Ga6P3Sb2As (C2)

This crystal was built from Ga2PSb (P-4m2; itself made from GaSb by substitution) by replacing 33.3% of the Sb by As in an ordered pattern.

PBE: plane-wave DFT (our DFT code), gave the structure
PBE0: hybrid DFT (our DFT code), at the PBE geometry
PET-OMAD-S: machine-learned potential, relaxed for itself

Computing times, on virtual CPUs of a shared Intel Xeon (Granite Rapids) server
Method | k-points | One run
PBE (our DFT code) | 4×4×3 | 2.6 min on 1 CPU
r2SCAN (our DFT code) | 4×4×3 | 74 s on 1 CPU
PBE0 (our DFT code) | 3×3×2 | 5.9 min on 2 CPUs
PET-OMAD-S | n/a | under 1 s on 1 CPU
One run is the wall time to compute the 12-atom cell from scratch, at fixed geometry with those k-points, plus any analysis of its bands, orbitals and charges, which differs between methods.

The formation energy's elemental references include orthorhombic P.

The crystal is monoclinic (C2). Its primitive cell in extended XYZ format, in Å:
12
Lattice="4.0766 -4.0766 0 -4.0775 -0.0009 -5.7951 4.0881 4.0881 -5.802" pbc="T T T"
P 4.09 0.004 -8.698
P 0.02 0.024 -2.931
P -0.017 -0.013 -8.663
Ga 6.147 -0.006 -7.429
Ga 2.025 0.102 -1.535
Ga 2.041 -0.078 -7.337
Ga 0.084 -2.035 -4.258
Ga 3.982 -2.018 -4.265
Ga 0.024 2.024 -9.968
As 2.036 -2.03 -5.797
Sb 2.033 2.031 -5.789
Sb -2.025 -2.027 -5.806

Property | Method and value
Band gap (eV) | PBE gives 0.22, PBE0 gives 1.59
Formation energy (eV/atom) | PBE gives −0.271, PET-OMAD-S gives −0.249
Volume per atom (Å³) | PBE gives 24.14, PET-OMAD-S gives 23.08
Bulk modulus (GPa) | PBE gives 61, PET-OMAD-S gives 64

The PBE gap is so narrow that the bands may be crossed or inverted. Local-orbital PBE in the program CP2K has no result, as it failed a test of convergence.

At 0 K, PBE finds no imaginary vibration at the zone centre. Its PBE energy of mixing from Ga2PSb and Ga2PAs in the P-4m2 structure is +4 meV/atom.